Crystal record: Y3SnTe2 (Immm)

The starting structure is a calculated one from the Alexandria database (agm005627504).

How was it computed?
We optimised the atoms and lattice with plane-wave r2SCAN in our DFT code, keeping the symmetry. For comparison we relaxed it with PBEsol (our DFT code), the machine-learned potential PET-OMat-S and the hybrid HSEsol (our DFT code).

Computing times, on virtual CPUs of a shared AMD EPYC server
Method | k-points | One run
r2SCAN (our DFT code) | 7×7×10 | 1.8 min on 1 CPU
r2SCAN (VASP) | 7×7×10 | not given
PBEsol (our DFT code) | 7×7×10 | 70 s on 1 CPU
r2SCAN+SOC (our DFT code) | 7×7×10 | 67 s on 4 CPUs
mBEEF (VASP) | 7×7×10 | not given
HSEsol (our DFT code) | 7×7×10 | 43 s on 12 CPUs
HSE06 (our DFT code) | 7×7×10 | 43 s on 12 CPUs
PET-OMat-S | n/a | under 1 s on 1 CPU
One run is the wall time to compute the 6-atom cell from scratch, at fixed geometry with those k-points, plus any analysis of its bands, orbitals and charges, which differs between methods.

HSEsol tends to make a metal's bands too wide and its moments too large, so a GGA is often nearer to measurement. HSEsol is HSE06's screened hybrid on PBEsol in place of PBE. The density of states is a broadened average over interpolated bands, and can be 20% or more from the value at the Fermi level itself.

Where are the atoms?
The crystal is orthorhombic (Immm). Its primitive cell in fractional coordinates:
a, b, c = 7.608, 7.608, 4.396 Å; α, β, γ = 106.79°, 106.79°, 120.21°
Y 0 0 0
Y 0.3426 0.6574 0
Y 0.6574 0.3426 0
Sn 0.5 0.5 0.5
Te 0.1694 0.8306 0.5
Te 0.8306 0.1694 0.5

What is known of its stability?
At 0 K, PBEsol finds no imaginary vibration at the zone centre.

What does the calculation predict?
Method | Formation energy (eV/atom) | Bulk modulus (GPa) | Density of states within 0.4 eV of E_F (states/eV per atom) | Shear modulus (GPa)
r2SCAN | −1.425 | n/a | 0.33 | n/a
PBEsol | −1.258 | 63 | 0.34 | 36
PET-OMat-S | −1.215 | 57 | n/a | 29
HSEsol | n/a | n/a | 0.27 | n/a